Relaxed structures: GaSc3N4

One point defect at a time was put into GaSc3N4: N vacancy (site 2 of 3); Sc-on-Ga antisite. The perfect cell has 32 atoms. Its lattice was held, and the atoms relaxed.

A neutral N vacancy (site 2 of 3) in GaSc3N4 (Pmmm), 32-atom cell, relaxed in PBEsol (VASP):
31
Lattice="0 4.4582 6.2024 0 -4.4582 6.2024 6.2553 -4.4582 0" pbc="T T T"
Sc 1.564 -2.218 1.549
Sc 6.181 -4.46 3.041
N 0.003 -2.209 3.106
N 3.125 -2.209 3.106
N 0.003 2.206 3.106
Sc 4.691 -6.69 4.659
N 1.564 -4.46 4.696
N 4.675 -4.46 4.685
Sc 1.564 -2.291 4.705
Sc 4.691 -2.23 4.659
N 4.706 -0.002 4.685
Ga 3.134 -4.46 6.192
Ga 6.239 -4.46 6.223
N 0.011 -2.215 6.195
N 3.117 -2.212 6.195
Ga 3.15 -0.002 6.231
N 0.011 2.211 6.195
N 3.117 2.209 6.195
Sc 4.692 -6.689 7.718
N 1.565 -4.46 7.704
N 4.698 -4.46 7.683
Sc 4.692 -2.231 7.718
N 1.565 -0.002 7.723
N 4.686 -0.002 7.686
Sc 1.564 -2.243 7.751
Sc 3.202 -4.46 9.243
N 3.125 -2.253 9.308
Sc 0.014 -0.002 9.288
Sc 3.114 -0.002 9.29
Sc 1.564 -2.171 10.907
Ga 6.253 -4.46 12.394

A neutral Sc-on-Ga antisite in GaSc3N4 (Pmmm), 32-atom cell, relaxed in PBEsol (VASP):
{"group": "Fmmm", "cell": {"a": 8.916, "b": 12.405, "c": 12.511}, "sites": [["Ga", "4b", 0, 0, 0.5], ["Ga", "8i", 0, 0, 0.2507], ["N", "8d", 0.25, 0, 0.25], ["N", "8e", 0.25, 0.25, 0], ["N", "8f", 0.25, 0.25, 0.25], ["N", "8g", 0.2478, 0, 0], ["N", "16m", 0, 0.1208, 0.3751], ["N", "16m", 0, 0.1251, 0.1259], ["Sc", "4a", 0, 0, 0], ["Sc", "8c", 0, 0.25, 0.25], ["Sc", "8h", 0, 0.2485, 0.5], ["Sc", "32p", 0.2496, 0.1235, 0.3745]]}
